Relaxed structures: TiSe2

In TiSe2, one Ti atom in 9 was replaced by Mn, Mo or Pb. All runs used one cell of 27 atoms, in which the atoms and the lattice relaxed.

Mn substituting for Ti in TiSe2 (P-3m1), 1 in 9, spin-polarized, relaxed in r2SCAN+rVV10:
{"group": "R-3m", "cell": {"a": 10.606, "c": 18.296}, "sites": [["Mn", "3a", 0, 0, 0], ["Se", "18h", 0.1091, 0.2182, 0.9184], ["Se", "18h", 0.1109, 0.2218, 0.2497], ["Se", "18h", 0.1111, 0.2222, 0.5833], ["Ti", "6c", 0, 0, 0.3336], ["Ti", "18f", 0, 0.3338, 0]]}

Mn substituting for Ti in TiSe2 (P-3m1), 1 in 9, spin-polarized, relaxed in rVV10:
{"group": "R-3m", "cell": {"a": 10.711, "c": 18.226}, "sites": [["Mn", "3a", 0, 0, 0], ["Se", "18h", 0.1086, 0.2172, 0.9167], ["Se", "18h", 0.111, 0.2219, 0.248], ["Se", "18h", 0.111, 0.5555, 0.2481], ["Ti", "6c", 0, 0, 0.3335], ["Ti", "18f", 0, 0.3335, 0]]}

Mo substituting for Ti in TiSe2 (P-3m1), 1 in 9, spin-polarized, relaxed in r2SCAN+rVV10:
{"group": "R-3m", "cell": {"a": 10.588, "c": 18.33}, "sites": [["Mo", "3a", 0, 0, 0], ["Se", "18h", 0.1095, 0.5547, 0.5815], ["Se", "18h", 0.1104, 0.5552, 0.25], ["Se", "18h", 0.1107, 0.5553, 0.9172], ["Ti", "6c", 0, 0, 0.3324], ["Ti", "18f", 0, 0.33, 0]]}

Mo substituting for Ti in TiSe2 (P-3m1), 1 in 9, spin-polarized, relaxed in rVV10:
{"group": "R-3m", "cell": {"a": 10.666, "c": 18.349}, "sites": [["Mo", "3a", 0, 0, 0], ["Se", "18h", 0.1104, 0.5552, 0.2483], ["Se", "18h", 0.1106, 0.5553, 0.5798], ["Se", "18h", 0.1107, 0.5553, 0.9153], ["Ti", "6c", 0, 0, 0.3329], ["Ti", "18f", 0, 0.3303, 0]]}

Pb substituting for Ti in TiSe2 (P-3m1), 1 in 9, relaxed in r2SCAN+rVV10:
{"group": "R-3m", "cell": {"a": 10.833, "c": 18.203}, "sites": [["Pb", "3a", 0, 0, 0], ["Se", "18h", 0.0874, 0.5437, 0.5814], ["Se", "18h", 0.1092, 0.2185, 0.2507], ["Se", "18h", 0.1107, 0.5554, 0.2498], ["Ti", "6c", 0, 0, 0.3373], ["Ti", "18f", 0, 0.3397, 0]]}

Pb substituting for Ti in TiSe2 (P-3m1), 1 in 9, relaxed in rVV10:
{"group": "R-3m", "cell": {"a": 11.0, "c": 18.03}, "sites": [["Pb", "3a", 0, 0, 0], ["Se", "18h", 0.0834, 0.5417, 0.5793], ["Se", "18h", 0.1089, 0.2179, 0.2487], ["Se", "18h", 0.1109, 0.5555, 0.248], ["Ti", "6c", 0, 0, 0.3369], ["Ti", "18f", 0, 0.3399, 0]]}
